HfZrTi2Si2Ge2 (Pm)

This crystal was derived from HfTiSiGe (Pm; itself made from TiSi by substitution) by making a 1 + 1 superlattice of Hf and Zr (100) planes (on the ordered crystal's own axes).

How was it computed?
Structure relaxed by r2SCAN in the program VASP. Relaxed separately: PBE (VASP) and the machine-learned potential PET-MAD-S 1.6.

Computing times, on virtual CPUs of a shared server
Method | k-points | One run
r2SCAN (VASP) | 10×7×6 | not given
r2SCAN (GPAW) | 10×7×6 | 8.1 min on 8 CPUs
PBE (VASP) | 10×7×6 | not given
r2SCAN+rVV10 (VASP) | 10×7×6 | not given
PET-MAD-S 1.6 | n/a | under 1 s on 1 CPU
One run is the wall time to compute the 8-atom cell from scratch, at fixed geometry with those k-points, plus any analysis of its bands, orbitals and charges, which differs between methods.

The density of states is a broadened average over interpolated bands, and can be 20% or more from the value at the Fermi level itself.

Where are the atoms?
{"space_group": "Pm (No. 6)", "abc_angstrom": [5.196, 3.753, 6.817], "angles": [90, 90.12, 90], "sites": [["Si", "1a", 0.4402, 0, 0.7786], ["Si", "1b", 0.163, 0.5, 0.6942], ["Ti", "1a", 0.1661, 0, 0.4357], ["Ti", "1b", 0.678, 0.5, 0.5829], ["Ge", "1a", 0.642, 0, 0.3152], ["Ge", "1b", 0.9566, 0.5, 0.2133], ["Zr", "1b", 0.4337, 0.5, 0.065], ["Hf", "1a", 0.9265, 0, 0.9151]]}

What is known of its stability?
At 0 K, PET-MAD-S 1.6 finds no imaginary vibration in a supercell of 64 atoms.

What does the calculation predict?
Property | Method and value
Formation energy (eV/atom) | r2SCAN gives −0.776, PBE gives −0.731, PET-MAD-S 1.6 gives −0.770
Volume per atom (Å³) | r2SCAN gives 16.61, PBE gives 16.84, PET-MAD-S 1.6 gives 16.67
Bulk modulus (GPa) | PET-MAD-S 1.6 gives 126
Density of states within 0.4 eV of E_F (states/eV per atom) | r2SCAN gives 0.34, PBE gives 0.39

It has no band gap in r2SCAN.